Relaxed structures: In2AlSb3

Films of In2AlSb3 with (100) faces were cut to different thicknesses. Each has the bulk's composition, and bare surfaces. Indices refer to the conventional cell of the ordered crystal (I-4m2). On the cubic axes of the simpler crystal in which Al and In aren't told apart, (100) is of the type {110}. The in-plane lattice was held at the bulk's, and all atoms relaxed.

In2AlSb3 (I-4m2), relaxed in r2SCAN (VASP):
{"group": "I-4m2", "cell": {"a": 4.552, "c": 19.226}, "sites": [["Al", "2c", 0, 0.5, 0.25], ["In", "4f", 0, 0.5, 0.5865], ["Sb", "2a", 0, 0, 0], ["Sb", "4e", 0, 0, 0.3261]]}

In2AlSb3 (I-4m2), relaxed in PBE (GPAW):
{"group": "I-4m2", "cell": {"a": 4.587, "c": 19.338}, "sites": [["Al", "2c", 0, 0.5, 0.25], ["In", "4f", 0, 0.5, 0.5866], ["Sb", "2a", 0, 0, 0], ["Sb", "4e", 0, 0, 0.326]]}

In2AlSb3 (I-4m2), relaxed in PBEsol+D3(BJ) (SIESTA):
{"group": "I-4m2", "cell": {"a": 4.507, "c": 18.958}, "sites": [["Al", "2c", 0, 0.5, 0.25], ["In", "4f", 0, 0.5, 0.5866], ["Sb", "2a", 0, 0, 0], ["Sb", "4e", 0, 0, 0.326]]}

The (100) surface of In2AlSb3 (I-4m2), 4.6 Å film, relaxed in r2SCAN (VASP):
12
Lattice="19.2273 0 0 0 4.5529 0 0 0 15.3019" pbc="T T F"
Sb 3 2.276 5.92
Sb 9.545 2.276 6.174
Sb 15.555 2.276 6.567
In 1.908 0 7.162
In 8.276 0 7.226
Al 4.978 2.276 7.641
Al 14.591 0 7.661
In 11.522 2.276 8.14
In 17.889 2.276 8.076
Sb 5.941 0 8.735
Sb 19.159 0 9.128
Sb 12.613 0 9.382

The (100) surface of In2AlSb3 (I-4m2), 4.6 Å film, relaxed in PBE (GPAW):
12
Lattice="19.3438 0 0 0 4.5868 0 0 0 15.3019" pbc="T T F"
Sb 3.03 2.293 5.885
Sb 9.607 2.293 6.175
Sb 15.638 2.293 6.544
In 1.926 0 7.138
In 8.318 0 7.228
Al 5.006 2.293 7.638
Al 14.678 0 7.663
In 17.989 2.293 8.074
In 11.598 2.293 8.164
Sb 5.966 0 8.758
Sb 19.279 0 9.127
Sb 12.701 0 9.417

The (100) surface of In2AlSb3 (I-4m2), 4.6 Å film, relaxed in PBEsol+D3(BJ) (SIESTA):
12
Lattice="18.9624 0 0 0 4.5055 0 0 0 15.3019" pbc="T T F"
Sb 2.952 2.253 5.914
Sb 9.399 2.253 6.101
Sb 15.348 2.253 6.48
In 1.894 0 7.224
In 8.152 0 7.229
Al 14.403 0 7.64
Al 4.922 2.253 7.662
In 11.375 2.253 8.078
In 17.633 2.253 8.072
Sb 5.867 0 8.822
Sb 18.88 0 9.2
Sb 12.433 0 9.388

The (100) surface of In2AlSb3 (I-4m2), 6.9 Å film, relaxed in r2SCAN (VASP):
18
Lattice="19.2273 0 0 0 4.5529 0 0 0 17.6038" pbc="T T F"
Sb 9.691 2.276 6.202
Sb 15.878 2.276 6.244
Sb 3.401 2.276 6.334
In 8.224 0 6.939
In 1.902 0 6.991
Al 14.639 0 6.998
Sb 6.079 0 8.802
Sb 12.677 0 8.802
Sb 18.943 0 8.802
Al 4.544 2.276 8.802
In 10.931 2.276 8.802
In 17.207 2.276 8.802
In 1.902 0 10.613
Al 14.639 0 10.606
In 8.224 0 10.665
Sb 3.401 2.276 11.27
Sb 9.691 2.276 11.402
Sb 15.878 2.276 11.36

The (100) surface of In2AlSb3 (I-4m2), 6.9 Å film, relaxed in PBEsol+D3(BJ) (SIESTA):
18
Lattice="18.9624 0 0 0 4.5055 0 0 0 17.6038" pbc="T T F"
Sb 9.59 2.253 6.183
Sb 15.696 2.253 6.218
Sb 3.39 2.253 6.311
In 8.104 0 6.941
In 1.874 0 6.997
Al 14.439 0 7.004
Sb 5.977 0 8.802
Sb 12.48 0 8.802
Sb 18.663 0 8.802
Al 4.44 2.253 8.802
In 10.735 2.253 8.802
In 16.921 2.253 8.802
In 1.874 0 10.606
Al 14.439 0 10.6
In 8.104 0 10.662
Sb 3.39 2.253 11.293
Sb 9.59 2.253 11.421
Sb 15.696 2.253 11.386

The (100) surface of In2AlSb3 (I-4m2), 9.2 Å film, relaxed in r2SCAN (VASP):
24
Lattice="19.2273 0 0 0 4.5529 0 0 0 19.9057" pbc="T T F"
Sb 9.738 2.276 6.214
Sb 15.794 2.276 6.23
Sb 3.412 2.276 6.267
In 1.998 0 7.095
In 8.342 0 7.092
Al 14.66 0 7.144
Al 4.668 2.276 8.638
In 17.337 2.276 8.632
In 11.079 2.276 8.724
Sb 19.024 0 8.83
Sb 6.153 0 8.856
Sb 12.772 0 9.008
Sb 3.158 2.276 10.898
Sb 15.767 2.276 11.05
Sb 9.411 2.276 11.076
In 1.466 0 11.181
In 7.723 0 11.274
Al 14.281 0 11.267
Al 5.046 2.276 12.762
In 11.611 2.276 12.811
In 17.955 2.276 12.814
Sb 13.026 0 13.639
Sb 0.124 0 13.692
Sb 6.181 0 13.676

The (100) surface of In2AlSb3 (I-4m2), 9.2 Å film, relaxed in PBEsol+D3(BJ) (SIESTA):
24
Lattice="18.9624 0 0 0 4.5055 0 0 0 19.9057" pbc="T T F"
Sb 3.38 2.253 6.225
Sb 9.631 2.253 6.193
Sb 15.586 2.253 6.197
In 1.979 0 7.133
In 8.239 0 7.129
Al 14.467 0 7.178
Al 4.589 2.253 8.604
In 17.071 2.253 8.613
In 10.919 2.253 8.712
Sb 6.056 0 8.886
Sb 18.748 0 8.867
Sb 12.591 0 9.053
Sb 3.11 2.253 10.853
Sb 9.266 2.253 11.039
Sb 15.537 2.253 11.02
In 1.438 0 11.193
In 7.589 0 11.292
Al 14.07 0 11.301
Al 4.986 2.253 12.728
In 11.46 2.253 12.772
In 17.72 2.253 12.777
Sb 0.15 0 13.712
Sb 6.105 0 13.709
Sb 12.861 0 13.681
